Au6GaSi2 (P-62m)

This crystal was modelled from Au6BSi2 (P-62m; itself made from Ni6BSi2 by substitution) by replacing B by Ga.

Structure relaxed by PBEsol in the program VASP. Relaxed separately: the machine-learned potential PET-OMat-S.

Computing times, on virtual CPUs of a shared server
Method | k-points | One run
PBEsol (VASP) | 5×5×12 | 2.6 min on 2 CPUs
PET-OMat-S | n/a | under 1 s on 1 CPU
One run is the wall time to compute the 9-atom cell from scratch, at fixed geometry with those k-points, plus any analysis of its bands, orbitals and charges, which differs between methods.

A machine-learned potential finds that this structure, once disturbed, distorts and gains at least 105 meV per atom. Relaxed with PBEsol (GPAW) in place of PBEsol (VASP), this cell has proportions that differ by 2%, so its geometry is uncertain. The density of states is a broadened average over interpolated bands, and can be 20% or more from the value at the Fermi level itself.

The crystal is hexagonal, P-62m (No. 189), with a = 7.514 Å, c = 3.037 Å. Its sites are Ga 1b (0, 0, 1/2); Si 2c (1/3, 2/3, 0); Au 3f (0, 0.3111, 0), 3g (0, 0.6405, 1/2).

At 0 K, PET-OMat-S finds almost no stiffness against one strain. In PBEsol it is unstable against its elements.

Method | Formation energy (eV/atom) | Volume per atom (Å³) | Density of states at E_F (states/eV per atom)
PBEsol | 0.049 | 16.50 | 0.36
PET-OMat-S | 0.066 | 17.25 | n/a

It has no band gap in PBEsol. With 6×6×15 k-points in place of 5×5×12, PBEsol gives a density of states at E_F of 0.41 states/eV per atom.